Relaxed structures: CoAl

The outermost plane of Al on both faces of a (110) film of CoAl was replaced by Ga, Ru or Pt. The film has 8 atoms in its cell. They relaxed, at the in-plane lattice that an earlier step gave it.

A (110) film of CoAl, about 8 Å thick, relaxed in PBEsol (VASP):
8
Lattice="2.8298 0 0 0 4.002 0 0 0 18.9879" pbc="T T F"
Al 0 2.001 6.408
Co 1.415 0 6.586
Al 0 0 8.501
Co 1.415 2.001 8.504
Co 1.415 0 10.484
Al 0 2.001 10.487
Co 1.415 2.001 12.402
Al 0 0 12.58

A (110) film of CoAl, about 8 Å thick, relaxed in PBE (SIESTA):
8
Lattice="2.8298 0 0 0 4.002 0 0 0 18.9879" pbc="T T F"
Al 0 2.001 6.328
Co 1.415 0 6.527
Al 0 0 8.484
Co 1.415 2.001 8.485
Co 1.415 0 10.503
Al 0 2.001 10.503
Co 1.415 2.001 12.46
Al 0 0 12.66

A (110) film of CoAl, about 8 Å thick, with Ga for the outermost Al, relaxed in PBEsol (VASP):
8
Lattice="2.8298 0 0 0 4.002 0 0 0 19.2067" pbc="T T F"
Ga 0 2.001 6.471
Co 1.415 0 6.697
Al 0 0 8.625
Co 1.415 2.001 8.607
Co 1.415 0 10.6
Al 0 2.001 10.582
Co 1.415 2.001 12.51
Ga 0 0 12.736

A (110) film of CoAl, about 8 Å thick, with Ga for the outermost Al, relaxed in PBE (SIESTA):
8
Lattice="2.8298 0 0 0 4.002 0 0 0 19.2067" pbc="T T F"
Ga 0 2.001 6.344
Co 1.415 0 6.646
Al 0 0 8.612
Co 1.415 2.001 8.584
Co 1.415 0 10.623
Al 0 2.001 10.594
Co 1.415 2.001 12.561
Ga 0 0 12.862

A (110) film of CoAl, about 8 Å thick, with Ru for the outermost Al, spin-polarized, relaxed in PBEsol (VASP):
8
Lattice="2.8298 0 0 0 4.002 0 0 0 19.2067" pbc="T T F"
Co 1.415 0 6.566
Ru 0 2.001 6.593
Al 0 0 8.553
Co 1.415 2.001 8.601
Co 1.415 0 10.606
Al 0 2.001 10.654
Ru 0 0 12.614
Co 1.415 2.001 12.641

A (110) film of CoAl, about 8 Å thick, with Ru for the outermost Al, spin-polarized, relaxed in PBE (SIESTA):
8
Lattice="2.8298 0 0 0 4.002 0 0 0 19.2067" pbc="T T F"
Co 1.415 0 6.48
Ru 0 2.001 6.524
Al 0 0 8.534
Co 1.415 2.001 8.588
Co 1.415 0 10.619
Al 0 2.001 10.673
Ru 0 0 12.683
Co 1.415 2.001 12.727

A (110) film of CoAl, about 8 Å thick, with Pt for the outermost Al, spin-polarized, relaxed in PBEsol (VASP):
8
Lattice="2.8298 0 0 0 4.002 0 0 0 19.2067" pbc="T T F"
Co 1.415 0 6.489
Pt 0 2.001 6.579
Al 0 0 8.506
Co 1.415 2.001 8.694
Co 1.415 0 10.513
Al 0 2.001 10.7
Pt 0 0 12.628
Co 1.415 2.001 12.717

A (110) film of CoAl, about 8 Å thick, with Pt for the outermost Al, spin-polarized, relaxed in PBE (SIESTA) (doubtful):
8
Lattice="2.8298 0 0 0 4.002 0 0 0 19.2067" pbc="T T F"
Co 1.415 0 5.944
Pt 0 2.001 6.582
Al 0 0 8.198
Co 1.415 2.001 8.936
Co 1.415 0 10.271
Al 0 2.001 11.009
Pt 0 0 12.624
Co 1.415 2.001 13.263
